Relaxed structures: La5CuBi3

In La5CuBi3, one La atom in 20 (8-fold site) was replaced by Ca, Gd or Hf. All runs used one cell of 36 atoms, in which the atoms and the lattice relaxed.

La5CuBi3 (P63/mcm), relaxed in PBEsol (our DFT code):
{"group": "P6_3/mcm", "cell": {"a": 9.693, "c": 6.621}, "sites": [["Bi", "6g", 0, 0.3834, 0.75], ["Cu", "2b", 0, 0, 0], ["La", "4d", "1/3", "2/3", 0], ["La", "6g", 0, 0.259, 0.25]]}

La5CuBi3 (P63/mcm), relaxed in SG4 (VASP):
{"group": "P6_3/mcm", "cell": {"a": 9.681, "c": 6.613}, "sites": [["Bi", "6g", 0, 0.3834, 0.75], ["Cu", "2b", 0, 0, 0], ["La", "4d", "1/3", "2/3", 0], ["La", "6g", 0, 0.26, 0.25]]}

La5CuBi3 (P63/mcm), relaxed in HSE06 (our DFT code):
{"group": "P6_3/mcm", "cell": {"a": 9.793, "c": 6.751}, "sites": [["Bi", "6g", 0, 0.3816, 0.75], ["Cu", "2b", 0, 0, 0], ["La", "4d", "1/3", "2/3", 0], ["La", "6g", 0, 0.2634, 0.25]]}

Ca substituting for La (8-fold site) in La5CuBi3 (P63/mcm), 1 in 20, relaxed in PBEsol (our DFT code):
{"group": "P312", "cell": {"a": 9.678, "c": 13.276}, "sites": [["Bi", "6l", 0.0029, 0.3871, 0.8753], ["Bi", "6l", 0.3831, 0.0009, 0.3749], ["Ca", "1c", "1/3", "2/3", 0], ["Cu", "1a", 0, 0, 0], ["Cu", "1b", 0, 0, 0.5], ["Cu", "2g", 0, 0, 0.2577], ["La", "1d", "1/3", "2/3", 0.5], ["La", "1e", "2/3", "1/3", 0], ["La", "1f", "2/3", "1/3", 0.5], ["La", "2h", "1/3", "2/3", 0.2541], ["La", "2i", "2/3", "1/3", 0.2487], ["La", "6l", 0.0004, 0.2608, 0.6249], ["La", "6l", 0.257, 0.0021, 0.1257]]}

Ca substituting for La (8-fold site) in La5CuBi3 (P63/mcm), 1 in 20, relaxed in r2SCAN (our DFT code) (doubtful: the cells may differ in a second way, such as a distortion that only some of them made, so their differences needn't come from the stated change):
{"group": "P312", "cell": {"a": 9.829, "c": 13.499}, "sites": [["Bi", "6l", 0.0038, 0.3886, 0.876], ["Bi", "6l", 0.3795, 0.001, 0.3738], ["Ca", "1c", "1/3", "2/3", 0], ["Cu", "1a", 0, 0, 0], ["Cu", "1b", 0, 0, 0.5], ["Cu", "2g", 0, 0, 0.2968], ["La", "1d", "1/3", "2/3", 0.5], ["La", "1e", "2/3", "1/3", 0], ["La", "1f", "2/3", "1/3", 0.5], ["La", "2h", "1/3", "2/3", 0.2536], ["La", "2i", "2/3", "1/3", 0.2476], ["La", "6l", 0.0004, 0.2671, 0.6237], ["La", "6l", 0.2512, 0.0023, 0.1266]]}

Ca substituting for La (8-fold site) in La5CuBi3 (P63/mcm), 1 in 20, relaxed in HSE06 (our DFT code) (doubtful: the cells may differ in a second way, such as a distortion that only some of them made, so their differences needn't come from the stated change):
{"group": "P312", "cell": {"a": 9.789, "c": 13.51}, "sites": [["Bi", "6l", 0.0021, 0.3863, 0.8756], ["Bi", "6l", 0.3792, 0.0004, 0.3741], ["Ca", "1c", "1/3", "2/3", 0], ["Cu", "1a", 0, 0, 0], ["Cu", "1b", 0, 0, 0.5], ["Cu", "2g", 0, 0, 0.2851], ["La", "1d", "1/3", "2/3", 0.5], ["La", "1e", "2/3", "1/3", 0], ["La", "1f", "2/3", "1/3", 0.5], ["La", "2h", "1/3", "2/3", 0.2527], ["La", "2i", "2/3", "1/3", 0.2483], ["La", "6l", 0, 0.2686, 0.6241], ["La", "6l", 0.2566, 0.0015, 0.1269]]}

Gd substituting for La (8-fold site) in La5CuBi3 (P63/mcm), 1 in 20, spin-polarized, relaxed in PBEsol (our DFT code):
{"group": "P312", "cell": {"a": 9.682, "c": 13.216}, "sites": [["Bi", "6l", 0.0036, 0.3867, 0.8769], ["Bi", "6l", 0.3831, 0.0004, 0.3748], ["Cu", "1a", 0, 0, 0], ["Cu", "1b", 0, 0, 0.5], ["Cu", "2g", 0, 0, 0.2537], ["Gd", "1c", "1/3", "2/3", 0], ["La", "1d", "1/3", "2/3", 0.5], ["La", "1e", "2/3", "1/3", 0], ["La", "1f", "2/3", "1/3", 0.5], ["La", "2h", "1/3", "2/3", 0.249], ["La", "2i", "2/3", "1/3", 0.2488], ["La", "6l", 0.0002, 0.2602, 0.6253], ["La", "6l", 0.2587, 0.0014, 0.1249]]}

Gd substituting for La (8-fold site) in La5CuBi3 (P63/mcm), 1 in 20, spin-polarized, relaxed in r2SCAN (our DFT code) (doubtful):
{"group": "P312", "cell": {"a": 9.809, "c": 13.578}, "sites": [["Bi", "6l", 0.0002, 0.3847, 0.375], ["Bi", "6l", 0.0031, 0.3871, 0.8765], ["Cu", "1a", 0, 0, 0], ["Cu", "1b", 0, 0, 0.5], ["Cu", "2g", 0, 0, 0.2495], ["Gd", "1c", "1/3", "2/3", 0], ["La", "1d", "1/3", "2/3", 0.5], ["La", "1e", "2/3", "1/3", 0], ["La", "1f", "2/3", "1/3", 0.5], ["La", "2h", "1/3", "2/3", 0.2495], ["La", "2i", "2/3", "1/3", 0.2498], ["La", "6l", 0, 0.2546, 0.6256], ["La", "6l", 0.2558, 0.0006, 0.1241]]}

Gd substituting for La (8-fold site) in La5CuBi3 (P63/mcm), 1 in 20, spin-polarized, relaxed in HSE06 (our DFT code) (doubtful):
{"group": "P312", "cell": {"a": 9.799, "c": 13.456}, "sites": [["Bi", "6l", 0.0026, 0.3845, 0.8763], ["Bi", "6l", 0.3808, 0.0002, 0.3746], ["Cu", "1a", 0, 0, 0], ["Cu", "1b", 0, 0, 0.5], ["Cu", "2g", 0, 0, 0.2571], ["Gd", "1c", "1/3", "2/3", 0], ["La", "1d", "1/3", "2/3", 0.5], ["La", "1e", "2/3", "1/3", 0], ["La", "1f", "2/3", "1/3", 0.5], ["La", "2h", "1/3", "2/3", 0.2491], ["La", "2i", "2/3", "1/3", 0.2488], ["La", "6l", 0.2609, 0.0006, 0.1244], ["La", "6l", 0.2632, 0.0001, 0.625]]}

Hf substituting for La (8-fold site) in La5CuBi3 (P63/mcm), 1 in 20, relaxed in PBEsol (our DFT code):
{"group": "P312", "cell": {"a": 9.656, "c": 13.144}, "sites": [["Bi", "6l", 0.0003, 0.3833, 0.3742], ["Bi", "6l", 0.0076, 0.3902, 0.8807], ["Cu", "1a", 0, 0, 0], ["Cu", "1b", 0, 0, 0.5], ["Cu", "2g", 0, 0, 0.2532], ["Hf", "1c", "1/3", "2/3", 0], ["La", "1d", "1/3", "2/3", 0.5], ["La", "1e", "2/3", "1/3", 0], ["La", "1f", "2/3", "1/3", 0.5], ["La", "2h", "1/3", "2/3", 0.242], ["La", "2i", "2/3", "1/3", 0.2484], ["La", "6l", 0.0003, 0.2607, 0.626], ["La", "6l", 0.2599, 0.0013, 0.1241]]}

Hf substituting for La (8-fold site) in La5CuBi3 (P63/mcm), 1 in 20, relaxed in SG4 (VASP):
{"group": "P312", "cell": {"a": 9.642, "c": 13.13}, "sites": [["Bi", "6l", 0.0001, 0.3831, 0.3742], ["Bi", "6l", 0.0074, 0.3902, 0.8806], ["Cu", "1a", 0, 0, 0], ["Cu", "1b", 0, 0, 0.5], ["Cu", "2g", 0, 0, 0.2537], ["Hf", "1c", "1/3", "2/3", 0], ["La", "1d", "1/3", "2/3", 0.5], ["La", "1e", "2/3", "1/3", 0], ["La", "1f", "2/3", "1/3", 0.5], ["La", "2h", "1/3", "2/3", 0.2424], ["La", "2i", "2/3", "1/3", 0.2481], ["La", "6l", 0.0004, 0.2618, 0.6261], ["La", "6l", 0.2605, 0.0012, 0.1241]]}

Hf substituting for La (8-fold site) in La5CuBi3 (P63/mcm), 1 in 20, relaxed in r2SCAN (our DFT code):
{"group": "P312", "cell": {"a": 9.792, "c": 13.403}, "sites": [["Bi", "6l", 0.001, 0.3832, 0.3739], ["Bi", "6l", 0.0062, 0.3892, 0.8807], ["Cu", "1a", 0, 0, 0], ["Cu", "1b", 0, 0, 0.5], ["Cu", "2g", 0, 0, 0.2608], ["Hf", "1c", "1/3", "2/3", 0], ["La", "1d", "1/3", "2/3", 0.5], ["La", "1e", "2/3", "1/3", 0], ["La", "1f", "2/3", "1/3", 0.5], ["La", "2h", "1/3", "2/3", 0.2391], ["La", "2i", "2/3", "1/3", 0.2486], ["La", "6l", 0.2569, 0.0003, 0.1233], ["La", "6l", 0.2594, 0.0002, 0.6258]]}

Hf substituting for La (8-fold site) in La5CuBi3 (P63/mcm), 1 in 20, relaxed in HSE06 (our DFT code):
{"group": "P312", "cell": {"a": 9.761, "c": 13.374}, "sites": [["Bi", "6l", 0.0008, 0.3814, 0.3742], ["Bi", "6l", 0.0052, 0.3868, 0.8798], ["Cu", "1a", 0, 0, 0], ["Cu", "1b", 0, 0, 0.5], ["Cu", "2g", 0, 0, 0.2549], ["Hf", "1c", "1/3", "2/3", 0], ["La", "1d", "1/3", "2/3", 0.5], ["La", "1e", "2/3", "1/3", 0], ["La", "1f", "2/3", "1/3", 0.5], ["La", "2h", "1/3", "2/3", 0.2402], ["La", "2i", "2/3", "1/3", 0.2487], ["La", "6l", 0.0003, 0.2641, 0.1234], ["La", "6l", 0.2652, 0.0001, 0.6262]]}
